Relaxed structures: YAlGe

Films of YAlGe with (010) faces were cut to different thicknesses. Each has the bulk's composition, and bare surfaces. The in-plane lattice was held at the bulk's, and all atoms relaxed.

YAlGe (Cmcm), relaxed in PBEsol (GPAW):
{"group": "Cmcm", "cell": {"a": 4.029, "b": 10.315, "c": 5.727}, "sites": [["Al", "4a", 0, 0, 0], ["Ge", "4c", 0, 0.3945, 0.25], ["Y", "4c", 0, 0.3093, 0.75]]}

The (010) surface of YAlGe (Cmcm), 5.2 Å film, relaxed in PBEsol (GPAW):
6
Lattice="5.7273 0 0 0 4.0293 0 0 0 16.9338" pbc="T T F"
Y 4.295 0 6.808
Ge 1.432 0 7.08
Al 0 2.015 8.467
Al 2.864 2.015 8.467
Ge 4.295 0 9.854
Y 1.432 0 10.126

The (010) surface of YAlGe (Cmcm), 10.3 Å film, relaxed in PBEsol (GPAW):
12
Lattice="5.7273 0 0 0 4.0293 0 0 0 22.0911" pbc="T T F"
Y 4.295 0 6.738
Ge 1.432 0 7.129
Al 0.038 2.015 8.444
Al 2.826 2.015 8.444
Ge 4.295 0 9.61
Y 1.432 0 10.353
Y 4.295 2.015 11.738
Ge 1.432 2.015 12.481
Al 2.901 0 13.647
Al 5.69 0 13.647
Ge 4.295 2.015 14.962
Y 1.432 2.015 15.353

The (010) surface of YAlGe (Cmcm), 15.5 Å film, relaxed in PBEsol (GPAW):
18
Lattice="5.7273 0 0 0 4.0293 0 0 0 27.2484" pbc="T T F"
Y 4.295 0 6.725
Ge 1.432 0 7.12
Al 0.039 2.015 8.439
Al 2.825 2.015 8.439
Ge 4.295 0 9.587
Y 1.432 0 10.354
Y 4.295 2.015 11.675
Ge 1.432 2.015 12.495
Al 0 0 13.624
Al 2.864 0 13.624
Ge 4.295 2.015 14.754
Y 1.432 2.015 15.573
Y 4.295 0 16.894
Ge 1.432 0 17.662
Al 2.903 2.015 18.81
Al 5.688 2.015 18.81
Ge 4.295 0 20.128
Y 1.432 0 20.523

The (010) surface of YAlGe (Cmcm), 20.6 Å film, relaxed in PBEsol (GPAW):
24
Lattice="5.7273 0 0 0 4.0293 0 0 0 32.4057" pbc="T T F"
Y 4.295 0 6.719
Ge 1.432 0 7.119
Al 0.038 2.015 8.434
Al 2.825 2.015 8.434
Ge 4.295 0 9.58
Y 1.432 0 10.353
Y 4.295 2.015 11.67
Ge 1.432 2.015 12.501
Al 0.001 0 13.619
Al 2.863 0 13.619
Ge 4.295 2.015 14.728
Y 1.432 2.015 15.573
Y 4.295 0 16.833
Ge 1.432 0 17.678
Al 2.865 2.015 18.787
Al 5.726 2.015 18.787
Ge 4.295 0 19.904
Y 1.432 0 20.736
Y 4.295 2.015 22.052
Ge 1.432 2.015 22.826
Al 2.902 0 23.971
Al 5.689 0 23.971
Ge 4.295 2.015 25.287
Y 1.432 2.015 25.686
